Relaxed structures: Au6CuInSn8

One point defect at a time was put into Au6CuInSn8: Au vacancy (next to 1 Au and 6 Sn); Cu interstitial; Au interstitial. The perfect cell has 48 atoms. Its lattice was held, and the atoms relaxed.

A neutral Au vacancy (next to 1 Au and 6 Sn) in Au6CuInSn8 (P-3m1), 48-atom cell, relaxed in r2SCAN:
{"group": "P31m", "cell": {"a": 7.401, "c": 23.833}, "sites": [["Au", "1a", 0, 0, 0.1124], ["Au", "1a", 0, 0, 0.2353], ["Au", "1a", 0, 0, 0.6447], ["Au", "1a", 0, 0, 0.7692], ["Au", "1a", 0, 0, 0.891], ["Au", "2b", "1/3", "2/3", 0.1117], ["Au", "2b", "1/3", "2/3", 0.2345], ["Au", "2b", "1/3", "2/3", 0.3572], ["Au", "2b", "1/3", "2/3", 0.647], ["Au", "2b", "1/3", "2/3", 0.7694], ["Au", "2b", "1/3", "2/3", 0.8908], ["Cu", "1a", 0, 0, 0.0017], ["Cu", "2b", "1/3", "2/3", 0.0012], ["In", "1a", 0, 0, 0.4984], ["In", "2b", "1/3", "2/3", 0.4883], ["Sn", "3c", 0, 0.317, 0.2974], ["Sn", "3c", 0, 0.3329, 0.0519], ["Sn", "3c", 0, 0.3334, 0.8293], ["Sn", "3c", 0, 0.3388, 0.5901], ["Sn", "3c", 0, 0.6658, 0.1735], ["Sn", "3c", 0, 0.6665, 0.951], ["Sn", "3c", 0, 0.6686, 0.7075], ["Sn", "3c", 0, 0.7185, 0.3975]]}

A neutral Au vacancy (next to 1 Au and 6 Sn) in Au6CuInSn8 (P-3m1), 48-atom cell, relaxed in PBEsol:
{"group": "P31m", "cell": {"a": 7.368, "c": 23.519}, "sites": [["Au", "1a", 0, 0, 0.1134], ["Au", "1a", 0, 0, 0.237], ["Au", "1a", 0, 0, 0.6395], ["Au", "1a", 0, 0, 0.7677], ["Au", "1a", 0, 0, 0.8903], ["Au", "2b", "1/3", "2/3", 0.1125], ["Au", "2b", "1/3", "2/3", 0.2358], ["Au", "2b", "1/3", "2/3", 0.3598], ["Au", "2b", "1/3", "2/3", 0.6466], ["Au", "2b", "1/3", "2/3", 0.7682], ["Au", "2b", "1/3", "2/3", 0.8899], ["Cu", "1a", 0, 0, 0.0017], ["Cu", "2b", "1/3", "2/3", 0.0011], ["In", "1a", 0, 0, 0.5026], ["In", "2b", "1/3", "2/3", 0.4888], ["Sn", "3c", 0, 0.3207, 0.298], ["Sn", "3c", 0, 0.3329, 0.0523], ["Sn", "3c", 0, 0.3332, 0.8284], ["Sn", "3c", 0, 0.3466, 0.5875], ["Sn", "3c", 0, 0.6662, 0.1746], ["Sn", "3c", 0, 0.6664, 0.9506], ["Sn", "3c", 0, 0.6721, 0.7058], ["Sn", "3c", 0, 0.7238, 0.3994]]}

A neutral Cu interstitial in Au6CuInSn8 (P-3m1), 48-atom cell, relaxed in r2SCAN:
{"group": "P31m", "cell": {"a": 7.401, "c": 23.833}, "sites": [["Au", "3c", 0, 0.3325, 0.3529], ["Au", "3c", 0, 0.3336, 0.1105], ["Au", "3c", 0, 0.3337, 0.8916], ["Au", "3c", 0, 0.3339, 0.2311], ["Au", "3c", 0, 0.334, 0.7709], ["Au", "3c", 0, 0.3443, 0.6486], ["Cu", "1a", 0, 0, 0.5171], ["Cu", "3c", 0, 0.3335, 0.001], ["In", "3c", 0, 0.3689, 0.4992], ["Sn", "1a", 0, 0, 0.1711], ["Sn", "1a", 0, 0, 0.4066], ["Sn", "1a", 0, 0, 0.7099], ["Sn", "1a", 0, 0, 0.9509], ["Sn", "2b", "1/3", "2/3", 0.1711], ["Sn", "2b", "1/3", "2/3", 0.4066], ["Sn", "2b", "1/3", "2/3", 0.7101], ["Sn", "2b", "1/3", "2/3", 0.9511], ["Sn", "3c", 0, 0.6665, 0.2921], ["Sn", "3c", 0, 0.6666, 0.0511], ["Sn", "3c", 0, 0.6677, 0.8302], ["Sn", "3c", 0, 0.6903, 0.5916]]}

A neutral Cu interstitial in Au6CuInSn8 (P-3m1), 48-atom cell, relaxed in PBEsol:
{"group": "P31m", "cell": {"a": 7.368, "c": 23.519}, "sites": [["Au", "3c", 0, 0.3326, 0.3536], ["Au", "3c", 0, 0.3329, 0.7702], ["Au", "3c", 0, 0.3335, 0.111], ["Au", "3c", 0, 0.3339, 0.891], ["Au", "3c", 0, 0.334, 0.2316], ["Au", "3c", 0, 0.3472, 0.6478], ["Cu", "1a", 0, 0, 0.5185], ["Cu", "3c", 0, 0.3334, 0.001], ["In", "3c", 0, 0.3693, 0.4995], ["Sn", "1a", 0, 0, 0.1715], ["Sn", "1a", 0, 0, 0.4076], ["Sn", "1a", 0, 0, 0.7083], ["Sn", "1a", 0, 0, 0.9504], ["Sn", "2b", "1/3", "2/3", 0.1715], ["Sn", "2b", "1/3", "2/3", 0.4076], ["Sn", "2b", "1/3", "2/3", 0.71], ["Sn", "2b", "1/3", "2/3", 0.9508], ["Sn", "3c", 0, 0.6666, 0.0513], ["Sn", "3c", 0, 0.6666, 0.2924], ["Sn", "3c", 0, 0.6674, 0.8298], ["Sn", "3c", 0, 0.691, 0.5911]]}

A neutral Au interstitial in Au6CuInSn8 (P-3m1), 48-atom cell, relaxed in r2SCAN:
{"group": "P31m", "cell": {"a": 7.401, "c": 23.833}, "sites": [["Au", "1a", 0, 0, 0.5157], ["Au", "3c", 0, 0.3337, 0.23], ["Au", "3c", 0, 0.3337, 0.8922], ["Au", "3c", 0, 0.3344, 0.1101], ["Au", "3c", 0, 0.3345, 0.7721], ["Au", "3c", 0, 0.3361, 0.3514], ["Au", "3c", 0, 0.3413, 0.6504], ["Cu", "3c", 0, 0.3336, 0.0011], ["In", "3c", 0, 0.3849, 0.4988], ["Sn", "1a", 0, 0, 0.1698], ["Sn", "1a", 0, 0, 0.4011], ["Sn", "1a", 0, 0, 0.712], ["Sn", "1a", 0, 0, 0.9513], ["Sn", "2b", "1/3", "2/3", 0.1704], ["Sn", "2b", "1/3", "2/3", 0.4054], ["Sn", "2b", "1/3", "2/3", 0.7114], ["Sn", "2b", "1/3", "2/3", 0.9514], ["Sn", "3c", 0, 0.6672, 0.0509], ["Sn", "3c", 0, 0.6675, 0.2907], ["Sn", "3c", 0, 0.6679, 0.8311], ["Sn", "3c", 0, 0.6877, 0.5942]]}

A neutral Au interstitial in Au6CuInSn8 (P-3m1), 48-atom cell, relaxed in PBEsol:
{"group": "P31m", "cell": {"a": 7.368, "c": 23.519}, "sites": [["Au", "1a", 0, 0, 0.5169], ["Au", "3c", 0, 0.3338, 0.7714], ["Au", "3c", 0, 0.3339, 0.8915], ["Au", "3c", 0, 0.3339, 0.2306], ["Au", "3c", 0, 0.3342, 0.1106], ["Au", "3c", 0, 0.3363, 0.3521], ["Au", "3c", 0, 0.3432, 0.6495], ["Cu", "3c", 0, 0.3336, 0.001], ["In", "3c", 0, 0.3845, 0.4993], ["Sn", "1a", 0, 0, 0.1704], ["Sn", "1a", 0, 0, 0.4019], ["Sn", "1a", 0, 0, 0.7106], ["Sn", "1a", 0, 0, 0.9508], ["Sn", "2b", "1/3", "2/3", 0.1708], ["Sn", "2b", "1/3", "2/3", 0.4065], ["Sn", "2b", "1/3", "2/3", 0.7111], ["Sn", "2b", "1/3", "2/3", 0.951], ["Sn", "3c", 0, 0.6672, 0.0511], ["Sn", "3c", 0, 0.6676, 0.291], ["Sn", "3c", 0, 0.6676, 0.8307], ["Sn", "3c", 0, 0.687, 0.5936]]}
